Orthorhombic Cs5Cl3Br2 from first principles

Cs5Cl3Br2 was modelled from K5Cl3Br2 (Immm; itself made from KCl by substitution) by replacing K by Cs.

How was it computed?
The geometry is from PBEsol (VASP, 450 eV cutoff) under symmetry constraints. Single-point runs followed with r2SCAN+D3(BJ) (VASP). Values from the machine-learned potential PET-OMat-S follow a separate relaxation.

Computing times, on virtual CPUs of a shared server
Method | k-points | One run
PBEsol (VASP) | 6×6×6 | 5.7 min on 2 CPUs
r2SCAN+D3(BJ) (VASP) | 6×6×6 | 2.7 min on 16 CPUs
PET-OMat-S | n/a | under 1 s on 1 CPU
One run is the wall time to compute the 10-atom cell from scratch, at fixed geometry with those k-points, plus any analysis of its bands, orbitals and charges, which differs between methods.

The formation energy's elemental references include the Br2 molecule.

Where are the atoms?
The crystal is orthorhombic (Immm). Its primitive cell in extended XYZ format, in Å:
10
Lattice="-4.9522 0 0 0 7.036 0 2.4761 -3.518 -12.4232" pbc="T T T"
Cl -2.476 0 -2.409
Cl 0 3.518 0
Cl 0 3.518 -10.015
Cs -2.476 3.518 -2.391
Cs 0 0 0
Cs 0 0 -10.032
Cs -2.476 3.518 -7.584
Cs 0 0 -4.839
Br -2.476 0 -7.454
Br 0 3.518 -4.969

What does the calculation predict?
Property | Method and value
Band gap (eV) | PBEsol gives 4.41, r2SCAN+D3(BJ) gives 5.09
Formation energy (eV/atom) | PBEsol gives −1.964, PET-OMat-S gives −2.037
Volume per atom (Å³) | PBEsol gives 43.29, PET-OMat-S gives 46.85
Bulk modulus (GPa) | PET-OMat-S gives 12
Harmonic-mean electron mass (m_e) | PBEsol gives 0.387

In PBEsol the gap is direct; the valence edge is mainly Br p; the conduction edge is mainly Cs s, Cl s and Br s.

What is known of its stability?
At 0 K, PET-OMat-S finds no imaginary vibration in a supercell of 40 atoms.